Relaxed structures: CrCo

The crystal structure of CrCo was changed from P4/mmm to Pnma, CuPt type or P-6m2. The composition was held, and the atoms and the lattice relaxed within each structure's symmetry.

CrCo (P4/mmm), relaxed in r2SCAN (VASP):
{"group": "P4/mmm", "cell": {"a": 2.448, "c": 3.506}, "sites": [["Co", "1d", 0.5, 0.5, 0.5], ["Cr", "1a", 0, 0, 0]]}

CrCo (P4/mmm), relaxed in LDA (Quantum ESPRESSO):
{"group": "P4/mmm", "cell": {"a": 2.423, "c": 3.464}, "sites": [["Co", "1d", 0.5, 0.5, 0.5], ["Cr", "1a", 0, 0, 0]]}

CrCo (P4/mmm), relaxed in mBEEF (VASP):
{"group": "P4/mmm", "cell": {"a": 2.431, "c": 3.485}, "sites": [["Co", "1d", 0.5, 0.5, 0.5], ["Cr", "1a", 0, 0, 0]]}

CrCo (P4/mmm), relaxed in HSE06 (VASP):
{"group": "P4/mmm", "cell": {"a": 2.435, "c": 3.485}, "sites": [["Co", "1d", 0.5, 0.5, 0.5], ["Cr", "1a", 0, 0, 0]]}

CrCo (Pnma), relaxed in r2SCAN (VASP):
{"group": "Pnma", "cell": {"a": 4.295, "b": 3.956, "c": 4.963}, "sites": [["Co", "4c", 0.0807, 0.25, 0.376], ["Cr", "4c", 0.0952, 0.25, 0.8793]]}

CrCo (Pnma), relaxed in PBEsol (GPAW):
{"group": "Pnma", "cell": {"a": 4.296, "b": 3.955, "c": 4.962}, "sites": [["Co", "4c", 0.0817, 0.25, 0.3756], ["Cr", "4c", 0.093, 0.25, 0.8779]]}

CrCo (Pnma), relaxed in mBEEF (VASP):
{"group": "Pnma", "cell": {"a": 4.261, "b": 3.928, "c": 4.934}, "sites": [["Co", "4c", 0.0797, 0.25, 0.376], ["Cr", "4c", 0.0958, 0.25, 0.8802]]}

CrCo (R-3m), relaxed in r2SCAN (VASP):
{"group": "R-3m", "cell": {"a": 2.453, "c": 12.196}, "sites": [["Co", "3b", 0, 0, 0.5], ["Cr", "3a", 0, 0, 0]]}

CrCo (R-3m), relaxed in PBEsol (GPAW):
{"group": "R-3m", "cell": {"a": 2.456, "c": 12.166}, "sites": [["Co", "3b", 0, 0, 0.5], ["Cr", "3a", 0, 0, 0]]}

CrCo (R-3m), relaxed in mBEEF (VASP):
{"group": "R-3m", "cell": {"a": 2.433, "c": 12.138}, "sites": [["Co", "3b", 0, 0, 0.5], ["Cr", "3a", 0, 0, 0]]}

CrCo (P-6m2), relaxed in r2SCAN (VASP):
{"group": "P-6m2", "cell": {"a": 2.467, "c": 4.005}, "sites": [["Co", "1d", "1/3", "2/3", 0.5], ["Cr", "1a", 0, 0, 0]]}

CrCo (P-6m2), relaxed in PBEsol (GPAW):
{"group": "P-6m2", "cell": {"a": 2.47, "c": 3.992}, "sites": [["Co", "1d", "1/3", "2/3", 0.5], ["Cr", "1a", 0, 0, 0]]}

CrCo (P-6m2), relaxed in LDA (Quantum ESPRESSO):
{"group": "P-6m2", "cell": {"a": 2.444, "c": 3.945}, "sites": [["Co", "1d", "1/3", "2/3", 0.5], ["Cr", "1a", 0, 0, 0]]}

CrCo (P-6m2), relaxed in mBEEF (VASP):
{"group": "P-6m2", "cell": {"a": 2.447, "c": 3.984}, "sites": [["Co", "1d", "1/3", "2/3", 0.5], ["Cr", "1a", 0, 0, 0]]}

CrCo (P-6m2), relaxed in HSE06 (VASP):
{"group": "P-6m2", "cell": {"a": 2.449, "c": 3.983}, "sites": [["Co", "1d", "1/3", "2/3", 0.5], ["Cr", "1a", 0, 0, 0]]}
